Relaxed structures: Cu2GaAlO4

In Cu2GaAlO4, one Al atom in 4 was replaced by Si, Ge or Hg. All runs used one cell of 32 atoms, in which the atoms and the lattice relaxed.

Si substituting for Al in Cu2GaAlO4 (P-3m1), 1 in 4, relaxed in PBEsol (VASP):
{"group": "P-3m1", "cell": {"a": 5.789, "c": 11.512}, "sites": [["Al", "3f", 0, 0.5, 0.5], ["Cu", "2d", "1/3", "2/3", 0.7455], ["Cu", "6i", 0.1664, 0.3327, 0.2526], ["Ga", "1a", 0, 0, 0], ["Ga", "3e", 0, 0.5, 0], ["O", "2d", "1/3", "2/3", 0.5785], ["O", "2d", "1/3", "2/3", 0.9077], ["O", "6i", 0.1574, 0.3147, 0.4186], ["O", "6i", 0.1668, 0.3337, 0.0913], ["Si", "1b", 0, 0, 0.5]]}

Ge substituting for Al in Cu2GaAlO4 (P-3m1), 1 in 4, relaxed in PBEsol (VASP):
{"group": "P-3m1", "cell": {"a": 5.867, "c": 11.462}, "sites": [["Al", "3f", 0, 0.5, 0.5], ["Cu", "2d", "1/3", "2/3", 0.7469], ["Cu", "6i", 0.1738, 0.3475, 0.2512], ["Ga", "1a", 0, 0, 0], ["Ga", "3e", 0, 0.5, 0], ["Ge", "1b", 0, 0, 0.5], ["O", "2d", "1/3", "2/3", 0.5828], ["O", "2d", "1/3", "2/3", 0.9089], ["O", "6i", 0.1669, 0.3337, 0.0898], ["O", "6i", 0.1706, 0.3412, 0.415]]}

Hg substituting for Al in Cu2GaAlO4 (P-3m1), 1 in 4, spin-polarized, relaxed in PBEsol (VASP):
{"group": "P-3m1", "cell": {"a": 6.0, "c": 11.362}, "sites": [["Al", "3f", 0, 0.5, 0.5], ["Cu", "2d", "1/3", "2/3", 0.749], ["Cu", "6i", 0.1795, 0.359, 0.2504], ["Ga", "1a", 0, 0, 0], ["Ga", "3e", 0, 0.5, 0], ["Hg", "1b", 0, 0, 0.5], ["O", "2d", "1/3", "2/3", 0.588], ["O", "2d", "1/3", "2/3", 0.9116], ["O", "6i", 0.1666, 0.3332, 0.0883], ["O", "6i", 0.1893, 0.3786, 0.4107]]}
